Relaxed structures: Li2AgAl3O6

Biaxial strain was applied to Li2AgAl3O6 in the (001) plane. Positive strain is tensile. Indices refer to the conventional cell of the ordered crystal (C2/m). The atoms and the rest of the lattice relaxed, so that the only stress is the imposed one.

Li2AgAl3O6 (C2/m), -0.8% biaxial strain in the (001) plane, relaxed in PBE (VASP):
{"group": "C2/m", "cell": {"a": 10.572, "b": 2.851, "c": 8.607, "beta": 119.62}, "sites": [["Ag", "2c", 0, 0, 0.5], ["Al", "2a", 0, 0, 0], ["Al", "4i", 0.163, 0.5, 0.3273], ["Li", "4i", 0.1721, 0.5, 0.8412], ["O", "4i", 0.0182, 0, 0.2308], ["O", "4i", 0.147, 0.5, 0.0893], ["O", "4i", 0.2036, 0.5, 0.5828]]}

Li2AgAl3O6 (C2/m), -1.6% biaxial strain in the (001) plane, relaxed in PBE (VASP):
{"group": "C2/m", "cell": {"a": 10.487, "b": 2.828, "c": 8.672, "beta": 119.7}, "sites": [["Ag", "2c", 0, 0, 0.5], ["Al", "2a", 0, 0, 0], ["Al", "4i", 0.1619, 0.5, 0.3265], ["Li", "4i", 0.1719, 0.5, 0.8412], ["O", "4i", 0.0157, 0, 0.2289], ["O", "4i", 0.1478, 0.5, 0.0908], ["O", "4i", 0.2039, 0.5, 0.5827]]}

Li2AgAl3O6 (C2/m), -2.4% biaxial strain in the (001) plane, relaxed in PBE (VASP):
{"group": "C2/m", "cell": {"a": 10.402, "b": 2.805, "c": 8.719, "beta": 119.57}, "sites": [["Ag", "2c", 0, 0, 0.5], ["Al", "2a", 0, 0, 0], ["Al", "4i", 0.1608, 0.5, 0.3255], ["Li", "4i", 0.1723, 0.5, 0.8411], ["O", "4i", 0.0135, 0, 0.2275], ["O", "4i", 0.1484, 0.5, 0.0915], ["O", "4i", 0.2046, 0.5, 0.5837]]}

Li2AgAl3O6 (C2/m), -2.4% biaxial strain in the (001) plane, other dimensions held, relaxed in PBE (VASP):
{"group": "C2/m", "cell": {"a": 10.401, "b": 2.805, "c": 8.474, "beta": 118.75}, "sites": [["Ag", "2c", 0, 0, 0.5], ["Al", "2a", 0, 0, 0], ["Al", "4i", 0.162, 0.5, 0.3265], ["Li", "4i", 0.1734, 0.5, 0.8424], ["O", "4i", 0.0163, 0, 0.2311], ["O", "4i", 0.1478, 0.5, 0.0871], ["O", "4i", 0.2046, 0.5, 0.5865]]}
